Crystal record: WCoB (Pnma)

The starting structure is Materials Project mp-22759.

Method
VASP relaxed the atoms and the lattice in PBE, with PBE PAW potentials (B, Co, W_sv), a 520 eV cutoff, Gaussian smearing of 0.1 eV and 5×8×4 k-points along the computed cell's own vectors. The spins are collinear and spin–orbit coupling is left out, so no moment has an orbital part. An atom's moment is the part within a sphere round it, so the atoms' moments needn't add up to the cell's.

Computing times, on virtual CPUs of a shared server
Method | k-points | Work | Runs | Total CPU time
PBE (VASP) | 5×8×4 | 1 cell of 12 atoms, relaxed | 6 | 3.2 h
A total includes any relaxation, mostly from another method's geometry, and further runs for band edges, spin states, other properties or references, whose cells and meshes can differ.

The PBE formation energy is against the pure elements, each relaxed by the same method, and has no fitted corrections. In a test on known compounds, such values lay typically 0.05 eV per atom from measured enthalpies, and over 0.18 in one case of ten. It doesn't show whether the crystal is stable against other compounds.

Structure
The crystal is orthorhombic (Pnma). Its 12-atom cell in extended XYZ format, in Å:
12
Lattice="5.7312 0 0 0 3.2525 0 0 0 6.6195" pbc="T T T"
B 4.186 2.439 2.478
B 1.545 0.813 4.142
B 1.321 2.439 0.832
B 4.41 0.813 5.788
Co 2.047 2.439 2.926
Co 3.684 0.813 3.693
Co 4.912 2.439 0.384
Co 0.819 0.813 6.236
W 2.708 2.439 5.462
W 3.024 0.813 1.157
W 5.573 2.439 4.467
W 0.158 0.813 2.153

Spin moments in μB, in the same order of atoms:
PBE: 0.00 0.00 0.00 0.00 0.00 0.00 0.00 0.00 0.00 0.00 0.00 0.00

Results
Property | Method and value
Net spin moment of the 12-atom cell | PBE gives 0.00 μB
Formation energy | PBE gives −0.437 eV/atom
Volume | PBE gives 10.28 Å³ per atom

In PBE the state given has no atom with a moment of 0.1 μB or more, and no gap or one of under 0.1 eV. Its spins started with sizes of 2.5 μB on Co. The crystal was first relaxed from a start with parallel spins, and two other patterns of signs were then tried at that geometry. Both ended with much the same moments as the first. An order that wasn't tried may lie lower. The relaxation kept the symmetry of the atoms and their starting spins. Any distortions of under 0.02 Å were then averaged out.

Experiment
The measured lattice constant a is 5.745 Å (Crystallography Open Database entry 1511056, 1969), while PBE gives 5.731 Å. The measured lattice constant b is 3.203 Å (Crystallography Open Database entry 1511056, 1969), while PBE gives 3.253 Å. The measured lattice constant c is 6.652 Å (Crystallography Open Database entry 1511056, 1969), while PBE gives 6.619 Å.